Relaxed structures: Na2IrO3

The amount of Bi in Na2IrO3 was varied, by putting it in place of one Ir atom in cells of 36 and 24 atoms. In each cell the atoms and the lattice relaxed.

Na2IrO3 (C2/m), spin-polarized, relaxed in PBE (VASP):
{"group": "C2/m", "cell": {"a": 5.539, "b": 9.571, "c": 5.643, "beta": 109.55}, "sites": [["Ir", "4g", 0, 0.3331, 0], ["Na", "2a", 0, 0, 0], ["Na", "2d", 0, 0.5, 0.5], ["Na", "4h", 0, 0.1604, 0.5], ["O", "4i", 0.2023, 0.5, 0.2067], ["O", "8j", 0.246, 0.3151, 0.7963]]}

Na2IrO3 (C2/m), spin-polarized, relaxed in rSCAN (VASP):
{"group": "C2/m", "cell": {"a": 5.474, "b": 9.45, "c": 5.519, "beta": 109.69}, "sites": [["Ir", "4g", 0, 0.3329, 0], ["Na", "2a", 0, 0, 0], ["Na", "2d", 0, 0.5, 0.5], ["Na", "4h", 0, 0.1587, 0.5], ["O", "4i", 0.205, 0.5, 0.2094], ["O", "8j", 0.2456, 0.3158, 0.7925]]}

Bi substituting for Ir in Na2IrO3 (C2/m), 16.7% Bi, spin-polarized, relaxed in PBE (VASP):
36
Lattice="0.8932 -4.8487 5.3536 0.8932 4.8487 5.3536 -7.5317 0 5.3622" pbc="T T T"
Na -0.958 -1.554 2.678
Na -0.958 1.582 2.678
O -5.477 -0.16 4.179
O -0.174 -3.048 4.286
O 0.12 0.011 4.269
O -0.114 3.076 4.279
Ir 0.892 1.616 5.342
Ir -1.914 -3.232 5.368
Ir 0.837 -1.594 5.359
Na -1.905 0.004 5.355
Ir -1.859 3.255 5.352
O -3.686 -3.088 6.441
O -0.908 -1.773 6.431
O -0.848 1.8 6.424
O -3.97 -0.16 6.54
O -3.531 3.157 6.519
Na -2.793 -1.556 7.968
Na -0.064 0.009 8.032
Na -2.84 4.814 7.997
Na -5.714 -0.035 8.076
Na -2.838 1.56 8.099
O -1.89 -2.999 9.541
O -5.022 -1.692 9.553
O -1.742 0.013 9.626
O -4.867 1.761 9.632
O -2.047 3.043 9.663
Bi -3.83 -3.222 10.713
Na -3.83 0.006 10.713
Na 1.776 0.004 10.709
Ir -3.83 3.176 10.713
O -5.919 0.013 11.8
O -0.249 0.011 11.794
O -5.614 3.043 11.763
O -5.77 -2.999 11.885
Na -4.823 1.56 13.327
Na -4.867 -1.556 13.458

Bi substituting for Ir in Na2IrO3 (C2/m), 25% Bi, spin-polarized, relaxed in PBE (VASP):
24
Lattice="-5.6479 0 -0.0076 0.9111 -4.8805 5.3763 0.9111 4.8805 5.3763" pbc="T T T"
O -2.077 -0.169 1.182
Na -0.89 -1.564 2.638
Na -3.8 -0.027 2.737
Na -0.947 1.589 2.743
O 0.029 -3.029 4.218
O -3.059 -1.676 4.216
O 0.142 0.031 4.303
O -2.97 1.794 4.286
O -0.133 3.052 4.327
Bi -1.913 -3.253 5.372
Ir 0.911 -1.578 5.376
Na -1.913 0.034 5.372
Ir 0.911 1.631 5.376
Ir -1.913 3.195 5.372
Na 0.911 4.848 5.376
O -3.968 0.031 6.442
O -3.693 3.052 6.418
O -3.855 -3.029 6.527
O -0.766 -1.676 6.529
O -0.856 1.794 6.458
Na -0.026 -0.027 8.007
Na -2.879 1.589 8.002
Na -2.936 -1.564 8.106
O -1.748 -0.169 9.563

Bi substituting for Ir in Na2IrO3 (C2/m), 25% Bi, spin-polarized, relaxed in rSCAN (VASP):
24
Lattice="-5.5598 0 -0.0118 0.901 -4.7922 5.2548 0.901 4.7922 5.2548" pbc="T T T"
O -2.024 -0.122 1.163
Na -0.872 -1.517 2.594
Na -3.746 -0.021 2.665
Na -0.94 1.537 2.671
O 0.006 -3.017 4.109
O -2.972 -1.657 4.102
O 0.127 0.034 4.186
O -2.919 1.761 4.159
O -0.112 3.004 4.199
Bi -1.879 -3.192 5.249
Na -1.879 0.041 5.249
Ir -1.879 3.144 5.249
Ir 0.901 -1.566 5.255
Ir 0.901 1.606 5.255
Na 0.901 4.755 5.255
O -3.885 0.034 6.311
O -0.839 1.761 6.339
O -3.645 3.004 6.299
O -3.764 -3.017 6.389
O -0.786 -1.657 6.396
Na -0.012 -0.021 7.833
Na -2.817 1.537 7.826
Na -2.886 -1.517 7.904
O -1.734 -0.122 9.335
